Relaxed structures: GaAlSb2

In GaAlSb2, a fraction x of the Sb atoms was replaced by P. Every composition used one cell of 16 atoms with 8 of these sites, and the atoms and the lattice relaxed.

GaAlSb2 (Cm), relaxed in PBEsol (VASP):
{"group": "Cm", "cell": {"a": 7.515, "b": 4.347, "c": 14.398, "beta": 100.09}, "sites": [["Al", "2a", 0.0004, 0.5, 0.501], ["Al", "2a", 0.2497, 0.5, 0.2491], ["Ga", "2a", 0.2503, 0, 0.751], ["Ga", "2a", 0.4997, 0.5, 0.999], ["Sb", "2a", 0.187, 0.5, 0.0609], ["Sb", "2a", 0.188, 0, 0.564], ["Sb", "2a", 0.4375, 0, 0.3125], ["Sb", "2a", 0.4375, 0.5, 0.8125]]}

GaAlSb2 (Cm), relaxed in LDA (SIESTA):
{"group": "Cm", "cell": {"a": 7.475, "b": 4.323, "c": 14.321, "beta": 100.08}, "sites": [["Al", "2a", 0.2502, 0, 0.7507], ["Al", "2a", 0.4997, 0, 0.4991], ["Ga", "2a", 0.0004, 0, 0.0009], ["Ga", "2a", 0.2498, 0.5, 0.2492], ["Sb", "2a", 0.0625, 0, 0.1875], ["Sb", "2a", 0.0625, 0.5, 0.6875], ["Sb", "2a", 0.3121, 0.5, 0.4363], ["Sb", "2a", 0.313, 0, 0.9388]]}

Ga2Al2Sb3P (Pm), relaxed in PBEsol (VASP):
{"group": "Pm", "cell": {"a": 7.309, "b": 4.222, "c": 13.976, "beta": 100.11}, "sites": [["Al", "1a", 0.5009, 0, 0.5053], ["Al", "1a", 0.7747, 0, 0.2569], ["Al", "1b", 0.2262, 0.5, 0.2534], ["Al", "1b", 0.9971, 0.5, 0.484], ["Ga", "1a", 0.2281, 0, 0.755], ["Ga", "1a", 0.9971, 0, 0.9829], ["Ga", "1b", 0.5003, 0.5, 0.0045], ["Ga", "1b", 0.7734, 0.5, 0.7584], ["P", "1a", 0.9365, 0, 0.8113], ["P", "1b", 0.9347, 0.5, 0.3107], ["Sb", "1a", 0.1789, 0, 0.5622], ["Sb", "1a", 0.4382, 0, 0.3122], ["Sb", "1a", 0.6988, 0, 0.0636], ["Sb", "1b", 0.178, 0.5, 0.0594], ["Sb", "1b", 0.4374, 0.5, 0.8137], ["Sb", "1b", 0.6996, 0.5, 0.5665]]}

Ga2Al2Sb3P (Pm), relaxed in LDA (SIESTA):
{"group": "Pm", "cell": {"a": 7.269, "b": 4.204, "c": 13.909, "beta": 100.11}, "sites": [["Al", "1a", 0.5007, 0, 0.5052], ["Al", "1a", 0.774, 0, 0.2569], ["Al", "1b", 0.2273, 0.5, 0.2532], ["Al", "1b", 0.9975, 0.5, 0.4845], ["Ga", "1a", 0.2287, 0, 0.7546], ["Ga", "1a", 0.9974, 0, 0.9836], ["Ga", "1b", 0.5009, 0.5, 0.0046], ["Ga", "1b", 0.7722, 0.5, 0.7576], ["P", "1a", 0.9363, 0, 0.8115], ["P", "1b", 0.935, 0.5, 0.3108], ["Sb", "1a", 0.1788, 0, 0.562], ["Sb", "1a", 0.4381, 0, 0.3123], ["Sb", "1a", 0.6985, 0, 0.064], ["Sb", "1b", 0.1784, 0.5, 0.0595], ["Sb", "1b", 0.4373, 0.5, 0.8138], ["Sb", "1b", 0.6988, 0.5, 0.566]]}

GaAlSbP (Pm), relaxed in PBEsol (VASP):
{"group": "Pm", "cell": {"a": 7.104, "b": 4.094, "c": 13.574, "beta": 99.83}, "sites": [["Al", "1a", 0.478, 0, 0.4936], ["Al", "1a", 0.7286, 0, 0.2416], ["Al", "1b", 0.0229, 0.5, 0.508], ["Al", "1b", 0.2718, 0.5, 0.2573], ["Ga", "1a", 0.2301, 0, 0.745], ["Ga", "1a", 0.9803, 0, 0.9924], ["Ga", "1b", 0.5188, 0.5, 0.0061], ["Ga", "1b", 0.7696, 0.5, 0.7565], ["P", "1a", 0.1876, 0, 0.564], ["P", "1a", 0.4381, 0, 0.3124], ["P", "1a", 0.6877, 0, 0.0611], ["P", "1a", 0.9368, 0, 0.8124], ["Sb", "1b", 0.1863, 0.5, 0.062], ["Sb", "1b", 0.4378, 0.5, 0.8126], ["Sb", "1b", 0.6883, 0.5, 0.5626], ["Sb", "1b", 0.9373, 0.5, 0.3125]]}

GaAlSbP (Pm), relaxed in LDA (SIESTA):
{"group": "Pm", "cell": {"a": 7.073, "b": 4.078, "c": 13.518, "beta": 99.85}, "sites": [["Al", "1a", 0.4789, 0, 0.4938], ["Al", "1a", 0.7294, 0, 0.242], ["Al", "1b", 0.022, 0.5, 0.5076], ["Al", "1b", 0.2711, 0.5, 0.2571], ["Ga", "1a", 0.2304, 0, 0.7448], ["Ga", "1a", 0.9807, 0, 0.9926], ["Ga", "1b", 0.5185, 0.5, 0.006], ["Ga", "1b", 0.7691, 0.5, 0.7563], ["P", "1a", 0.1875, 0, 0.5635], ["P", "1a", 0.4381, 0, 0.3124], ["P", "1a", 0.6878, 0, 0.0614], ["P", "1a", 0.9368, 0, 0.8124], ["Sb", "1b", 0.1865, 0.5, 0.0622], ["Sb", "1b", 0.4376, 0.5, 0.8126], ["Sb", "1b", 0.6883, 0.5, 0.5625], ["Sb", "1b", 0.9374, 0.5, 0.3125]]}

Ga2Al2SbP3 (Pm), relaxed in PBEsol (VASP):
{"group": "Pm", "cell": {"a": 6.887, "b": 3.975, "c": 13.176, "beta": 100.04}, "sites": [["Al", "1a", 0.5225, 0, 0.4975], ["Al", "1a", 0.7499, 0, 0.2448], ["Al", "1b", 0.2556, 0.5, 0.2665], ["Al", "1b", 0.9711, 0.5, 0.4907], ["Ga", "1a", 0.2552, 0, 0.7652], ["Ga", "1a", 0.9743, 0, 0.9909], ["Ga", "1b", 0.5191, 0.5, 0.9966], ["Ga", "1b", 0.7508, 0.5, 0.7476], ["P", "1a", 0.4477, 0, 0.3149], ["P", "1a", 0.6858, 0, 0.0607], ["P", "1a", 0.9308, 0, 0.8099], ["P", "1b", 0.4463, 0.5, 0.8155], ["P", "1b", 0.6852, 0.5, 0.5636], ["P", "1b", 0.9287, 0.5, 0.308], ["Sb", "1a", 0.1891, 0, 0.5642], ["Sb", "1b", 0.188, 0.5, 0.0637]]}

Ga2Al2SbP3 (Pm), relaxed in LDA (SIESTA):
{"group": "Pm", "cell": {"a": 6.861, "b": 3.961, "c": 13.125, "beta": 100.04}, "sites": [["Al", "1a", 0.522, 0, 0.4975], ["Al", "1a", 0.7499, 0, 0.245], ["Al", "1b", 0.2554, 0.5, 0.2661], ["Al", "1b", 0.9721, 0.5, 0.491], ["Ga", "1a", 0.2547, 0, 0.7648], ["Ga", "1a", 0.9749, 0, 0.9911], ["Ga", "1b", 0.519, 0.5, 0.9966], ["Ga", "1b", 0.7505, 0.5, 0.7475], ["P", "1a", 0.4475, 0, 0.3149], ["P", "1a", 0.686, 0, 0.061], ["P", "1a", 0.9306, 0, 0.8099], ["P", "1b", 0.4459, 0.5, 0.8153], ["P", "1b", 0.6853, 0.5, 0.5633], ["P", "1b", 0.9289, 0.5, 0.3082], ["Sb", "1a", 0.1891, 0, 0.5639], ["Sb", "1b", 0.1883, 0.5, 0.0638]]}

GaAlP2 (Cm), relaxed in PBEsol (VASP):
{"group": "Cm", "cell": {"a": 6.677, "b": 3.859, "c": 12.789, "beta": 100.05}, "sites": [["Al", "2a", 0.2501, 0, 0.7505], ["Al", "2a", 0.4998, 0, 0.4994], ["Ga", "2a", 0.0001, 0, 0.0006], ["Ga", "2a", 0.2498, 0.5, 0.2493], ["P", "2a", 0.0625, 0, 0.1874], ["P", "2a", 0.0626, 0.5, 0.6876], ["P", "2a", 0.3123, 0.5, 0.4368], ["P", "2a", 0.3127, 0, 0.9383]]}

GaAlP2 (Cm), relaxed in LDA (SIESTA):
{"group": "Cm", "cell": {"a": 6.653, "b": 3.846, "c": 12.744, "beta": 100.06}, "sites": [["Al", "2a", 0.25, 0, 0.7503], ["Al", "2a", 0.4997, 0, 0.4995], ["Ga", "2a", 0.0002, 0, 0.0005], ["Ga", "2a", 0.2499, 0.5, 0.2495], ["P", "2a", 0.0625, 0.5, 0.6876], ["P", "2a", 0.0625, 0, 0.1874], ["P", "2a", 0.3123, 0.5, 0.4371], ["P", "2a", 0.3127, 0, 0.938]]}
